Relaxed structures: Ti4CoZn3

In Ti4CoZn3, every Zn atom was replaced by Ga, Ag or Hg. Each began in the structure of Ti4CoZn3, and the atoms and the lattice relaxed within its symmetry.

Ti4CoZn3 (P4/mmm), relaxed in r2SCAN+rVV10:
{"group": "P4/mmm", "cell": {"a": 3.039, "c": 12.528}, "sites": [["Co", "1c", 0.5, 0.5, 0], ["Ti", "2g", 0, 0, 0.113], ["Ti", "2g", 0, 0, 0.3706], ["Zn", "1d", 0.5, 0.5, 0.5], ["Zn", "2h", 0.5, 0.5, 0.2418]]}

Ti4CoZn3 (P4/mmm), relaxed in HSE06:
{"group": "P4/mmm", "cell": {"a": 3.047, "c": 12.597}, "sites": [["Co", "1c", 0.5, 0.5, 0], ["Ti", "2g", 0, 0, 0.1122], ["Ti", "2g", 0, 0, 0.3703], ["Zn", "1d", 0.5, 0.5, 0.5], ["Zn", "2h", 0.5, 0.5, 0.2414]]}

Ti4CoZn3 (P4/mmm), relaxed in HSE12:
{"group": "P4/mmm", "cell": {"a": 3.052, "c": 12.515}, "sites": [["Co", "1c", 0.5, 0.5, 0], ["Ti", "2g", 0, 0, 0.1129], ["Ti", "2g", 0, 0, 0.3704], ["Zn", "1d", 0.5, 0.5, 0.5], ["Zn", "2h", 0.5, 0.5, 0.2415]]}

Ti4CoGa3 (P4/mmm), relaxed in PBEsol:
{"group": "P4/mmm", "cell": {"a": 2.77, "c": 15.094}, "sites": [["Co", "1c", 0.5, 0.5, 0], ["Ga", "1d", 0.5, 0.5, 0.5], ["Ga", "2h", 0.5, 0.5, 0.2398], ["Ti", "2g", 0, 0, 0.1074], ["Ti", "2g", 0, 0, 0.3703]]}

Ti4CoGa3 (P4/mmm), relaxed in r2SCAN+rVV10:
{"group": "P4/mmm", "cell": {"a": 2.778, "c": 15.187}, "sites": [["Co", "1c", 0.5, 0.5, 0], ["Ga", "1d", 0.5, 0.5, 0.5], ["Ga", "2h", 0.5, 0.5, 0.2399], ["Ti", "2g", 0, 0, 0.1077], ["Ti", "2g", 0, 0, 0.3704]]}

Ti4CoGa3 (P4/mmm), relaxed in HSE06:
{"group": "P4/mmm", "cell": {"a": 2.767, "c": 15.438}, "sites": [["Co", "1c", 0.5, 0.5, 0], ["Ga", "1d", 0.5, 0.5, 0.5], ["Ga", "2h", 0.5, 0.5, 0.24], ["Ti", "2g", 0, 0, 0.1064], ["Ti", "2g", 0, 0, 0.3719]]}

Ti4CoGa3 (P4/mmm), relaxed in HSE12:
{"group": "P4/mmm", "cell": {"a": 2.767, "c": 15.411}, "sites": [["Co", "1c", 0.5, 0.5, 0], ["Ga", "1d", 0.5, 0.5, 0.5], ["Ga", "2h", 0.5, 0.5, 0.2398], ["Ti", "2g", 0, 0, 0.1061], ["Ti", "2g", 0, 0, 0.3721]]}

Ti4CoAg3 (P4/mmm), spin-polarized, relaxed in PBEsol (doubtful: it relaxed to a cell whose proportions differ from the given one's by over 8%):
{"group": "P4/mmm", "cell": {"a": 2.783, "c": 15.878}, "sites": [["Ag", "1d", 0.5, 0.5, 0.5], ["Ag", "2h", 0.5, 0.5, 0.2366], ["Co", "1c", 0.5, 0.5, 0], ["Ti", "2g", 0, 0, 0.101], ["Ti", "2g", 0, 0, 0.3683]]}

Ti4CoAg3 (P4/mmm), spin-polarized, relaxed in r2SCAN+rVV10:
{"group": "P4/mmm", "cell": {"a": 2.896, "c": 15.246}, "sites": [["Ag", "1d", 0.5, 0.5, 0.5], ["Ag", "2h", 0.5, 0.5, 0.2338], ["Co", "1c", 0.5, 0.5, 0], ["Ti", "2g", 0, 0, 0.0999], ["Ti", "2g", 0, 0, 0.367]]}

Ti4CoAg3 (P4/mmm), spin-polarized, relaxed in HSE06:
{"group": "P4/mmm", "cell": {"a": 2.958, "c": 15.047}, "sites": [["Ag", "1d", 0.5, 0.5, 0.5], ["Ag", "2h", 0.5, 0.5, 0.2317], ["Co", "1c", 0.5, 0.5, 0], ["Ti", "2g", 0, 0, 0.1008], ["Ti", "2g", 0, 0, 0.3667]]}

Ti4CoAg3 (P4/mmm), spin-polarized, relaxed in HSE12:
{"group": "P4/mmm", "cell": {"a": 2.96, "c": 15.068}, "sites": [["Ag", "1d", 0.5, 0.5, 0.5], ["Ag", "2h", 0.5, 0.5, 0.2314], ["Co", "1c", 0.5, 0.5, 0], ["Ti", "2g", 0, 0, 0.101], ["Ti", "2g", 0, 0, 0.3667]]}

Ti4CoHg3 (P4/mmm), spin-polarized, relaxed in PBEsol (doubtful: two programs disagree under PBEsol):
{"group": "P4/mmm", "cell": {"a": 2.94, "c": 15.358}, "sites": [["Co", "1c", 0.5, 0.5, 0], ["Hg", "1d", 0.5, 0.5, 0.5], ["Hg", "2h", 0.5, 0.5, 0.234], ["Ti", "2g", 0, 0, 0.0968], ["Ti", "2g", 0, 0, 0.3662]]}

Ti4CoHg3 (P4/mmm), spin-polarized, relaxed in r2SCAN+rVV10:
{"group": "P4/mmm", "cell": {"a": 3.06, "c": 14.652}, "sites": [["Co", "1c", 0.5, 0.5, 0], ["Hg", "1d", 0.5, 0.5, 0.5], ["Hg", "2h", 0.5, 0.5, 0.2294], ["Ti", "2g", 0, 0, 0.0969], ["Ti", "2g", 0, 0, 0.3646]]}

Ti4CoHg3 (P4/mmm), spin-polarized, relaxed in HSE06:
{"group": "P4/mmm", "cell": {"a": 3.086, "c": 14.656}, "sites": [["Co", "1c", 0.5, 0.5, 0], ["Hg", "1d", 0.5, 0.5, 0.5], ["Hg", "2h", 0.5, 0.5, 0.2281], ["Ti", "2g", 0, 0, 0.0978], ["Ti", "2g", 0, 0, 0.3641]]}

Ti4CoHg3 (P4/mmm), spin-polarized, relaxed in HSE12:
{"group": "P4/mmm", "cell": {"a": 3.082, "c": 14.695}, "sites": [["Co", "1c", 0.5, 0.5, 0], ["Hg", "1d", 0.5, 0.5, 0.5], ["Hg", "2h", 0.5, 0.5, 0.228], ["Ti", "2g", 0, 0, 0.0981], ["Ti", "2g", 0, 0, 0.3642]]}

Ti4CoHg3 (P4/mmm), held on the lattice of Ti4CoZn3, relaxed in r2SCAN:
{"group": "P4/mmm", "cell": {"a": 3.047, "c": 12.578}, "sites": [["Co", "1c", 0.5, 0.5, 0], ["Hg", "1d", 0.5, 0.5, 0.5], ["Hg", "2h", 0.5, 0.5, 0.2318], ["Ti", "2g", 0, 0, 0.1004], ["Ti", "2g", 0, 0, 0.3659]]}

Ti4CoHg3 (P4/mmm), held on the lattice of Ti4CoZn3, relaxed in PBEsol:
{"group": "P4/mmm", "cell": {"a": 3.014, "c": 12.608}, "sites": [["Co", "1c", 0.5, 0.5, 0], ["Hg", "1d", 0.5, 0.5, 0.5], ["Hg", "2h", 0.5, 0.5, 0.2321], ["Ti", "2g", 0, 0, 0.0999], ["Ti", "2g", 0, 0, 0.3661]]}

Ti4CoHg3 (P4/mmm), held on the lattice of Ti4CoZn3, relaxed in r2SCAN+rVV10:
{"group": "P4/mmm", "cell": {"a": 3.039, "c": 12.531}, "sites": [["Co", "1c", 0.5, 0.5, 0], ["Hg", "1d", 0.5, 0.5, 0.5], ["Hg", "2h", 0.5, 0.5, 0.2318], ["Ti", "2g", 0, 0, 0.1006], ["Ti", "2g", 0, 0, 0.3659]]}

Ti4CoHg3 (P4/mmm), held on the lattice of Ti4CoZn3, relaxed in HSE06:
{"group": "P4/mmm", "cell": {"a": 3.048, "c": 12.589}, "sites": [["Co", "1c", 0.5, 0.5, 0], ["Hg", "1d", 0.5, 0.5, 0.5], ["Hg", "2h", 0.5, 0.5, 0.2316], ["Ti", "2g", 0, 0, 0.1002], ["Ti", "2g", 0, 0, 0.3655]]}

Ti4CoHg3 (P4/mmm), held on the lattice of Ti4CoZn3, relaxed in HSE12:
{"group": "P4/mmm", "cell": {"a": 3.052, "c": 12.516}, "sites": [["Co", "1c", 0.5, 0.5, 0], ["Hg", "1d", 0.5, 0.5, 0.5], ["Hg", "2h", 0.5, 0.5, 0.2319], ["Ti", "2g", 0, 0, 0.101], ["Ti", "2g", 0, 0, 0.3657]]}
